Crystal record: Pb2AsF (Pmmn)

This crystal was modelled from Sn2AsF (Pmn21; itself made from SnS by substitution) by replacing Sn by Pb.

Method
Structure relaxed by rev-vdW-DF2 in the program VASP.

Computing times, on virtual CPUs of a shared server
Method | k-points | One run
rev-vdW-DF2 (VASP) | 9×4×7 | 4.1 min on 16 CPUs
rSCAN (VASP) | 9×4×7 | 4.2 min on 6 CPUs
One run is the wall time to compute the 8-atom cell from scratch, at fixed geometry with those k-points, plus any analysis of its bands, orbitals and charges, which differs between methods.

An atom moved by 1.1 Å as the cell relaxed, so its bonds may not be those that it was built with. The cell's proportions changed by 52% as it relaxed. A machine-learned potential finds that this structure, once disturbed, distorts and gains at least 6 meV per atom. The density of states is a broadened average over interpolated bands, and can be 20% or more from the value at the Fermi level itself. The orbitals' densities at the program's own Fermi level add up to more than the rev-vdW-DF2 density of states. Two such values in three are over 10% too low, and some by half.

Structure
The crystal is orthorhombic (Pmmn). Its primitive cell in JSON:
{"lattice_angstrom": [[4.8584, 0.0, 0.0], [0.0, 10.0546, 0.0], [0.0, 0.0, 4.1449]], "species": ["F", "F", "As", "As", "Pb", "Pb", "Pb", "Pb"], "fractional": [[0.5, 0.0692, 0.375], [0.0, 0.9308, 0.875], [0.0, 0.332, 0.875], [0.5, 0.668, 0.375], [0.0, 0.1198, 0.375], [0.5, 0.381, 0.375], [0.5, 0.8802, 0.875], [0.0, 0.619, 0.875]]}

Properties
Formation energy (eV/atom): rev-vdW-DF2 gives −0.841
Volume per atom (Å³): rev-vdW-DF2 gives 25.31
Density of states at E_F (states/eV per atom): rev-vdW-DF2 gives 0.10

It has no band gap in rev-vdW-DF2.